Crystal record: K8Na3Tl13 (R-3m)

The starting structure is a calculated one from the Materials Cloud three-dimensional crystals database, as copied in the data set Massive Atomic Diversity.

How was it computed?
r2SCAN: meta-GGA DFT (our DFT code), gave the structure
PBEsol: plane-wave DFT (our DFT code), relaxed for itself
r2SCAN+SOC: meta-GGA DFT (our DFT code), relaxed for itself
PET-OMat-S: machine-learned potential, relaxed for itself

Computing times, on virtual CPUs of a shared AMD EPYC server
Method | k-points | One run
r2SCAN (our DFT code) | 4×4×4 | 1.7 min on 2 CPUs
r2SCAN (VASP) | 4×4×4 | not given
PBEsol (our DFT code) | 4×4×4 | 72 s on 2 CPUs
rMS-RPBEl (VASP) | 4×4×4 | not given
r2SCAN+SOC (our DFT code) | 4×4×4 | 55 s on 8 CPUs
HSE06 (our DFT code) | 4×4×4 | 68 s on 16 CPUs
PET-OMat-S | n/a | under 1 s on 1 CPU
One run is the wall time to compute the 24-atom cell from scratch, at fixed geometry with those k-points, plus any analysis of its bands, orbitals and charges, which differs between methods.

The density of states is a broadened average over interpolated bands, and can be 20% or more from the value at the Fermi level itself.

Where are the atoms?
data_K8Na3Tl13
_symmetry_space_group_name_H-M 'R-3m'
_symmetry_Int_Tables_number 166
_cell_length_a 11.127
_cell_length_b 11.127
_cell_length_c 23.377
_cell_angle_alpha 90
_cell_angle_beta 90
_cell_angle_gamma 120
loop_
_atom_site_label
_atom_site_fract_x
_atom_site_fract_y
_atom_site_fract_z
Na1 0 0.5 0.5
K1 0 0 0.24
K2 0.0666 0.5333 0.081
Tl1 0 0 0
Tl2 0.1085 0.217 0.1058
Tl3 0.3367 0.1683 0.0239

What does the calculation predict?
Method | Formation energy (eV/atom) | Bulk modulus (GPa) | Density of states within 0.4 eV of E_F (states/eV per atom) | Shear modulus (GPa)
r2SCAN | −0.193 | n/a | 0.43 | n/a
PBEsol | −0.146 | 16 | 0.46 | 9
r2SCAN+SOC | −0.236 | n/a | 0.33 | n/a
PET-OMat-S | −0.160 | 16 | n/a | 8

What has been measured?
The measured lattice constant a is 11.089 Å (Dong et al., 1995), while r2SCAN gives 11.127 Å. The measured lattice constant c is 23.154 Å (Dong et al., 1995), while r2SCAN gives 23.377 Å.

What is known of its stability?
At 0 K, PBEsol finds no imaginary vibration at the zone centre.